WTeReSe9 (P3m1)

This crystal was built from W2MoO9 (P-3m1; itself made from WO3 by substitution) by replacing Mo by Re, then replacing 50% of the W by Te in an ordered pattern, then replacing O by Se.

PBEsol: plane-wave DFT (VASP), gave the structure
PET-OMAD-S: machine-learned potential, relaxed for itself
r2SCAN: meta-GGA DFT (VASP), at the PBEsol geometry

Computing times, on virtual CPUs of a shared server
Method | k-points | One run
PBEsol (VASP) | 5×5×4 | 2.8 min on 4 CPUs
r2SCAN (VASP) | 5×5×4 | 3.3 min on 6 CPUs
PET-OMAD-S | n/a | under 1 s on 1 CPU
One run is the wall time to compute the 12-atom cell from scratch, at fixed geometry with those k-points, plus any analysis of its bands, orbitals and charges, which differs between methods.

An atom moved by 1.5 Å as the cell relaxed, so its bonds may not be those that it was built with. The cell's proportions changed by 58% as it relaxed. A machine-learned potential finds that this structure, once disturbed, distorts and gains at least 101 meV per atom. The density of states is a broadened average over interpolated bands, and can be 20% or more from the value at the Fermi level itself.

data_WTeReSe9
_symmetry_space_group_name_H-M 'P3m1'
_symmetry_Int_Tables_number 156
_cell_length_a 7.607
_cell_length_b 7.607
_cell_length_c 5.909
_cell_angle_alpha 90
_cell_angle_beta 90
_cell_angle_gamma 120
loop_
_atom_site_label
_atom_site_fract_x
_atom_site_fract_y
_atom_site_fract_z
Se1 0.1114 0.5557 0.8651
Se2 0.2956 0.1478 0.8294
Se3 0.16 0.32 0.3436
Re1 0 0 0.5835
Te1 0.6667 0.3333 0.5753
W1 0.3333 0.6667 0.227

Property | Method and value
Formation energy (eV/atom) | PBEsol gives 0.145
Volume per atom (Å³) | PBEsol gives 24.68, PET-OMAD-S gives 25.60
Density of states within 0.4 eV of E_F (states/eV per atom) | PBEsol gives 0.48, r2SCAN gives 0.42

It has no band gap in PBEsol, and the states at the Fermi level are mainly Se p and Re d.

At 0 K, PET-OMAD-S finds it unstable against strain. In PBEsol it is unstable against its elements.